Relaxed structures: Ti3AlC

Hydrostatic pressure was applied to Ti3AlC. The atoms and the lattice relaxed at each pressure.

Ti3AlC (Pm-3m), at 2 GPa, relaxed in PBEsol (VASP):
{"group": "Pm-3m", "cell": {"a": 4.125}, "sites": [["Al", "1a", 0, 0, 0], ["C", "1b", 0.5, 0.5, 0.5], ["Ti", "3c", 0, 0.5, 0.5]]}

Ti3AlC (Pm-3m), at 2 GPa, relaxed in PBE (SIESTA):
{"group": "Pm-3m", "cell": {"a": 4.167}, "sites": [["Al", "1a", 0, 0, 0], ["C", "1b", 0.5, 0.5, 0.5], ["Ti", "3c", 0, 0.5, 0.5]]}

Ti3AlC (Pm-3m), at 4 GPa, relaxed in PBEsol (VASP):
{"group": "Pm-3m", "cell": {"a": 4.109}, "sites": [["Al", "1a", 0, 0, 0], ["C", "1b", 0.5, 0.5, 0.5], ["Ti", "3c", 0, 0.5, 0.5]]}

Ti3AlC (Pm-3m), at 4 GPa, relaxed in PBE (SIESTA):
{"group": "Pm-3m", "cell": {"a": 4.149}, "sites": [["Al", "1a", 0, 0, 0], ["C", "1b", 0.5, 0.5, 0.5], ["Ti", "3c", 0, 0.5, 0.5]]}

Ti3AlC (Pm-3m), at 6 GPa, relaxed in PBEsol (VASP):
{"group": "Pm-3m", "cell": {"a": 4.094}, "sites": [["Al", "1a", 0, 0, 0], ["C", "1b", 0.5, 0.5, 0.5], ["Ti", "3c", 0, 0.5, 0.5]]}

Ti3AlC (Pm-3m), at 6 GPa, relaxed in PBE (SIESTA):
{"group": "Pm-3m", "cell": {"a": 4.133}, "sites": [["Al", "1a", 0, 0, 0], ["C", "1b", 0.5, 0.5, 0.5], ["Ti", "3c", 0, 0.5, 0.5]]}
